Monoclinic HfTaTi2Si4 from first principles

HfTaTi2Si4 was built from HfZrTi2Si4 (Pm; itself made from TiSi by substitution) by replacing Zr by Ta.

How was it computed?
GPAW relaxed the cell in PBEsol, with GPAW's PBE PAW data sets, plane waves to 550 eV, Gaussian smearing of 0.1 eV. A copy was also relaxed with the machine-learned potential PET-OMAD-S.

Computing times, on virtual CPUs of a shared server
Method | k-points | One run
PBEsol (GPAW) | 8×11×6 | 2.6 min on 6 CPUs
r2SCAN (Quantum ESPRESSO) | 8×11×6 | not given
PET-OMAD-S | n/a | under 1 s on 1 CPU
One run is the wall time to compute the 8-atom cell from scratch, at fixed geometry with those k-points, plus any analysis of its bands, orbitals and charges, which differs between methods.

The density of states is a broadened average over interpolated bands, and can be 20% or more from the value at the Fermi level itself.

Where are the atoms?
Monoclinic, Pm (No. 6), with a = 5.044 Å, b = 3.686 Å, c = 6.534 Å, β = 90.6°
Si 1b (0.858, 1/2, 0.443), 1a (0.142, 0, 0.535), 1a (0.356, 0, 0.054), 1b (0.644, 1/2, 0.969)
Ti 1b (0.372, 1/2, 0.326), 1a (0.873, 0, 0.173)
Ta 1b (0.126, 1/2, 0.825)
Hf 1a (0.629, 0, 0.677)

What is known of its stability?
At 0 K, PET-OMAD-S finds no imaginary vibration in a supercell of 64 atoms.

What does the calculation predict?
Property | PBEsol | PET-OMAD-S
Formation energy (eV/atom) | −0.770 | −0.792
Volume per atom (Å³) | 15.18 | 15.13
Bulk modulus (GPa) | n/a | 158
Density of states at E_F (states/eV per atom) | 0.45 | n/a

It has no band gap in PBEsol.